Relaxed structures: Al4Se3Te3

Biaxial strain was applied to Al4Se3Te3 in the (001) plane. Positive strain is tensile. Indices refer to the conventional cell of the ordered crystal (P2/m). On the hexagonal axes of the simpler crystal in which Se and Te aren't told apart, (001) is of the type {0001}. The atoms and the rest of the lattice relaxed, so that the only stress is the imposed one.

Al4Se3Te3 (P2/m), -1% biaxial strain in the (001) plane, relaxed in PBE+D3(BJ) (VASP):
{"group": "P2/m", "cell": {"a": 6.564, "b": 3.727, "c": 9.699, "beta": 91.23}, "sites": [["Al", "2m", 0.3276, 0, 0.1941], ["Al", "2n", 0.1501, 0.5, 0.8203], ["Se", "1a", 0, 0, 0], ["Se", "2n", 0.167, 0.5, 0.3153], ["Te", "1e", 0.5, 0.5, 0], ["Te", "2m", 0.3213, 0, 0.6607]]}

Al4Se3Te3 (P2/m), -0.5% biaxial strain in the (001) plane, relaxed in PBE+D3(BJ) (VASP):
{"group": "P2/m", "cell": {"a": 6.597, "b": 3.745, "c": 9.671, "beta": 91.18}, "sites": [["Al", "2m", 0.3272, 0, 0.1945], ["Al", "2n", 0.1503, 0.5, 0.8198], ["Se", "1a", 0, 0, 0], ["Se", "2n", 0.1667, 0.5, 0.3153], ["Te", "1e", 0.5, 0.5, 0], ["Te", "2m", 0.3217, 0, 0.661]]}

Al4Se3Te3 (P2/m), +0.5% biaxial strain in the (001) plane, relaxed in PBE+D3(BJ) (VASP):
{"group": "P2/m", "cell": {"a": 6.664, "b": 3.783, "c": 9.615, "beta": 91.09}, "sites": [["Al", "2m", 0.3263, 0, 0.1952], ["Al", "2n", 0.1507, 0.5, 0.8187], ["Se", "1a", 0, 0, 0], ["Se", "2n", 0.166, 0.5, 0.3152], ["Te", "1e", 0.5, 0.5, 0], ["Te", "2m", 0.3226, 0, 0.6616]]}

Al4Se3Te3 (P2/m), +1% biaxial strain in the (001) plane, relaxed in PBE+D3(BJ) (VASP):
{"group": "P2/m", "cell": {"a": 6.697, "b": 3.802, "c": 9.584, "beta": 91.05}, "sites": [["Al", "2m", 0.3258, 0, 0.1955], ["Al", "2n", 0.1508, 0.5, 0.8182], ["Se", "1a", 0, 0, 0], ["Se", "2n", 0.1658, 0.5, 0.3153], ["Te", "1e", 0.5, 0.5, 0], ["Te", "2m", 0.3231, 0, 0.6618]]}

Al4Se3Te3 (P2/m), +1% biaxial strain in the (001) plane, other dimensions held, relaxed in PBE+D3(BJ) (VASP):
{"group": "P2/m", "cell": {"a": 6.697, "b": 3.802, "c": 9.643, "beta": 91.12}, "sites": [["Al", "2m", 0.3263, 0, 0.1947], ["Al", "2n", 0.1506, 0.5, 0.819], ["Se", "1a", 0, 0, 0], ["Se", "2n", 0.1664, 0.5, 0.3137], ["Te", "1e", 0.5, 0.5, 0], ["Te", "2m", 0.3225, 0, 0.6632]]}
